Relaxed structures: SnGeSi2O8

In SnGeSi2O8, every Ge atom was replaced by C or Pb. Each began in the structure of SnGeSi2O8, and the atoms and the lattice relaxed within its symmetry.

SnPbSi2O8 (Imm2), held on the lattice of SnGeSi2O8, relaxed in PBEsol (VASP):
{"group": "Imm2", "cell": {"a": 6.163, "b": 6.315, "c": 5.758}, "sites": [["O", "4c", 0.182, 0.5, 0.0324], ["O", "4c", 0.1963, 0.5, 0.4717], ["O", "4d", 0, 0.1923, 0.7875], ["O", "4d", 0, 0.1994, 0.2129], ["Pb", "2a", 0, 0, 0.4965], ["Si", "2a", 0, 0, 0.9959], ["Si", "2b", 0, 0.5, 0.2499], ["Sn", "2b", 0, 0.5, 0.7488]]}
